Relaxed structures: LiCu3

In LiCu3, every Cu atom was replaced by Ag or Au. Each began in the structure of LiCu3, and the atoms and the lattice relaxed within its symmetry.

LiAg3 (I4/mmm), relaxed in r2SCAN (VASP):
{"group": "I4/mmm", "cell": {"a": 4.035, "c": 8.131}, "sites": [["Ag", "2b", 0, 0, 0.5], ["Ag", "4d", 0, 0.5, 0.25], ["Li", "2a", 0, 0, 0]]}

LiAu3 (I4/mmm), relaxed in r2SCAN (VASP):
{"group": "I4/mmm", "cell": {"a": 3.972, "c": 8.332}, "sites": [["Au", "2b", 0, 0, 0.5], ["Au", "4d", 0, 0.5, 0.25], ["Li", "2a", 0, 0, 0]]}

LiAu3 (I4/mmm), relaxed in PBEsol (GPAW):
{"group": "I4/mmm", "cell": {"a": 3.964, "c": 8.277}, "sites": [["Au", "2b", 0, 0, 0.5], ["Au", "4d", 0, 0.5, 0.25], ["Li", "2a", 0, 0, 0]]}
